Relaxed structures: GeSi9

One point defect at a time was put into GeSi9: Si vacancy (site 3 of 5); Ge-on-Si antisite (site 4 of 5); Ge vacancy. The perfect cell has 50 atoms. Its lattice was held, and the atoms relaxed.

A neutral Ge-on-Si antisite (site 4 of 5) in GeSi9 (I-4m2), 50-atom cell, relaxed in PBEsol (GPAW):
50
Lattice="-3.8672 -7.7345 0 7.7345 -3.8672 0 -5.8009 -1.9336 13.6295" pbc="T T T"
Si 1.934 -9.668 0.001
Si -1.939 -5.805 0.007
Si 1.938 -5.805 0.007
Si 5.797 -5.797 0.007
Si 1.939 -1.929 0.007
Si 0.003 -9.665 1.358
Si 3.864 -9.671 1.358
Si 0 -5.8 1.353
Si 3.867 -5.801 1.362
Si 0 -1.935 1.353
Si -3.869 -7.737 2.708
Si 0.001 -7.732 2.708
Si 3.868 -7.736 2.708
Si 0 -3.867 2.706
Si 3.866 -3.865 2.708
Si 1.933 -11.602 4.06
Si -1.934 -7.734 4.059
Si 1.934 -7.735 4.06
Si -1.934 -3.867 4.059
Si 1.934 -3.867 4.059
Si -1.931 -9.669 5.404
Si 1.934 -9.668 5.405
Si -1.936 -5.8 5.404
Si 1.932 -5.802 5.403
Si -1.932 -1.933 5.403
Ge -3.864 -9.671 6.81
Ge 0.001 -9.668 6.815
Ge -3.869 -5.801 6.815
Ge -0.003 -5.798 6.81
Ge 3.867 -5.801 6.805
Si -0.004 -11.606 8.216
Si -3.863 -7.74 8.217
Si -0.005 -7.729 8.217
Si -3.863 -3.863 8.216
Si 0 -3.867 8.223
Si -5.801 -7.767 9.547
Si 1.934 -7.702 9.547
Si -1.933 -11.596 9.57
Si -1.934 -7.734 9.571
Si -1.934 -3.873 9.57
Si -5.803 -9.677 10.923
Si -1.943 -9.666 10.925
Ge -5.801 -5.801 10.924
Si -1.925 -5.803 10.925
Si 1.936 -5.792 10.923
Si -7.734 -9.668 12.276
Si -3.873 -9.668 12.277
Si -0.032 -9.668 12.3
Si -3.835 -5.801 12.3
Si 0.005 -5.801 12.277

A neutral Ge vacancy in GeSi9 (I-4m2), 50-atom cell, relaxed in PBEsol (GPAW):
{"group": "I-4", "cell": {"a": 8.647, "c": 27.259}, "sites": [["Ge", "8g", 0.1293, 0.8092, 0.2484], ["Si", "2b", 0, 0, 0.5], ["Si", "4e", 0, 0, 0.0999], ["Si", "4e", 0, 0, 0.3007], ["Si", "4f", 0, 0.5, 0.1513], ["Si", "4f", 0, 0.5, 0.5513], ["Si", "8g", 0.075, 0.3513, 0.8013], ["Si", "8g", 0.0912, 0.2906, 0.1995], ["Si", "8g", 0.0949, 0.7971, 0.4508], ["Si", "8g", 0.0974, 0.7974, 0.6497], ["Si", "8g", 0.098, 0.7994, 0.0498], ["Si", "8g", 0.0988, 0.7963, 0.8507], ["Si", "8g", 0.0994, 0.3013, 0.9991], ["Si", "8g", 0.1027, 0.3021, 0.3993], ["Si", "8g", 0.1029, 0.2937, 0.5986]]}
